Relaxed structures: CaZn2Sb2

Films of CaZn2Sb2 with (10-11) faces were cut to different thicknesses. Each has the bulk's composition, and bare surfaces. The in-plane lattice was held at the bulk's, and all atoms relaxed.

The (10-11) surface of CaZn2Sb2 (P-3m1), 13.8 Å film, relaxed in PBE:
20
Lattice="4.491 0 0 -2.2455 8.4264 0 0 0 25.4252" pbc="T T F"
Zn 0 6.601 7.214
Sb 2.246 7.991 7.154
Sb 0 4.02 7.602
Ca 2.246 1.729 7.69
Zn 2.246 5.074 8.722
Zn 2.246 8.393 9.852
Sb 2.246 1.29 10.768
Ca 0 3.609 10.954
Sb 2.246 5.92 11.261
Zn 0 7.228 11.991
Zn 2.246 1.775 13.434
Sb 0 3.083 14.164
Ca 2.246 5.394 14.471
Sb 0 7.713 14.658
Zn 0 0.609 15.573
Zn 0 3.928 16.703
Ca 0 7.274 17.735
Sb 2.246 4.983 17.823
Zn 2.246 2.401 18.211
Sb 0 1.012 18.271
